Relaxed structures: Sc6Ga2N

In Sc6Ga2N, one Ga atom in 8 was replaced by Al or Ge. All runs used one cell of 36 atoms, in which the atoms and the lattice relaxed.

Sc6Ga2N (Fm-3m), relaxed in N12 (VASP):
{"group": "Fm-3m", "cell": {"a": 8.686}, "sites": [["Ga", "8c", 0.25, 0.25, 0.25], ["N", "4a", 0, 0, 0], ["Sc", "24e", 0, 0, 0.2455]]}

Al substituting for Ga in Sc6Ga2N (Fm-3m), 1 in 8, relaxed in r2SCAN (our DFT code):
{"group": "P-43m", "cell": {"a": 8.787}, "sites": [["Al", "1a", 0, 0, 0], ["Ga", "1b", 0.5, 0.5, 0.5], ["Ga", "3c", 0, 0.5, 0.5], ["Ga", "3d", 0, 0, 0.5], ["N", "4e", 0.2504, 0.2504, 0.2504], ["Sc", "12i", 0.0041, 0.2504, 0.2504], ["Sc", "12i", 0.2504, 0.2504, 0.4962]]}

Al substituting for Ga in Sc6Ga2N (Fm-3m), 1 in 8, relaxed in PBEsol (our DFT code):
{"group": "P-43m", "cell": {"a": 8.701}, "sites": [["Al", "1a", 0, 0, 0], ["Ga", "1b", 0.5, 0.5, 0.5], ["Ga", "3c", 0, 0.5, 0.5], ["Ga", "3d", 0, 0, 0.5], ["N", "4e", 0.2503, 0.2503, 0.2503], ["Sc", "12i", 0.004, 0.2508, 0.2508], ["Sc", "12i", 0.2504, 0.2504, 0.4962]]}

Al substituting for Ga in Sc6Ga2N (Fm-3m), 1 in 8, relaxed in N12 (VASP):
{"group": "P-43m", "cell": {"a": 8.699}, "sites": [["Al", "1a", 0, 0, 0], ["Ga", "1b", 0.5, 0.5, 0.5], ["Ga", "3c", 0, 0.5, 0.5], ["Ga", "3d", 0, 0, 0.5], ["N", "4e", 0.2502, 0.2502, 0.2502], ["Sc", "12i", 0.0043, 0.2515, 0.2515], ["Sc", "12i", 0.2504, 0.2504, 0.496]]}

Al substituting for Ga in Sc6Ga2N (Fm-3m), 1 in 8, relaxed in HSE06 (our DFT code):
{"group": "P-43m", "cell": {"a": 8.8}, "sites": [["Al", "1a", 0, 0, 0], ["Ga", "1b", 0.5, 0.5, 0.5], ["Ga", "3c", 0, 0.5, 0.5], ["Ga", "3d", 0, 0, 0.5], ["N", "4e", 0.2505, 0.2505, 0.2505], ["Sc", "12i", 0.005, 0.2499, 0.2499], ["Sc", "12i", 0.2506, 0.2506, 0.4954]]}

Ge substituting for Ga in Sc6Ga2N (Fm-3m), 1 in 8, relaxed in r2SCAN (our DFT code):
{"group": "P-43m", "cell": {"a": 8.768}, "sites": [["Ga", "1b", 0.5, 0.5, 0.5], ["Ga", "3c", 0, 0.5, 0.5], ["Ga", "3d", 0, 0, 0.5], ["Ge", "1a", 0, 0, 0], ["N", "4e", 0.2498, 0.2498, 0.2498], ["Sc", "12i", 0.0034, 0.2498, 0.2498], ["Sc", "12i", 0.2499, 0.2499, 0.4959]]}

Ge substituting for Ga in Sc6Ga2N (Fm-3m), 1 in 8, relaxed in PBEsol (our DFT code):
{"group": "P-43m", "cell": {"a": 8.683}, "sites": [["Ga", "1b", 0.5, 0.5, 0.5], ["Ga", "3c", 0, 0.5, 0.5], ["Ga", "3d", 0, 0, 0.5], ["Ge", "1a", 0, 0, 0], ["N", "4e", 0.2498, 0.2498, 0.2498], ["Sc", "12i", 0.0033, 0.2496, 0.2496], ["Sc", "12i", 0.2499, 0.2499, 0.496]]}

Ge substituting for Ga in Sc6Ga2N (Fm-3m), 1 in 8, relaxed in N12 (VASP):
{"group": "P-43m", "cell": {"a": 8.676}, "sites": [["Ga", "1b", 0.5, 0.5, 0.5], ["Ga", "3c", 0, 0.5, 0.5], ["Ga", "3d", 0, 0, 0.5], ["Ge", "1a", 0, 0, 0], ["N", "4e", 0.2502, 0.2502, 0.2502], ["Sc", "12i", 0.0042, 0.2492, 0.2492], ["Sc", "12i", 0.2498, 0.2498, 0.4956]]}

Ge substituting for Ga in Sc6Ga2N (Fm-3m), 1 in 8, relaxed in HSE06 (our DFT code):
{"group": "P-43m", "cell": {"a": 8.781}, "sites": [["Ga", "1b", 0.5, 0.5, 0.5], ["Ga", "3c", 0, 0.5, 0.5], ["Ga", "3d", 0, 0, 0.5], ["Ge", "1a", 0, 0, 0], ["N", "4e", 0.25, 0.25, 0.25], ["Sc", "12i", 0.0043, 0.2494, 0.2494], ["Sc", "12i", 0.25, 0.25, 0.4951]]}
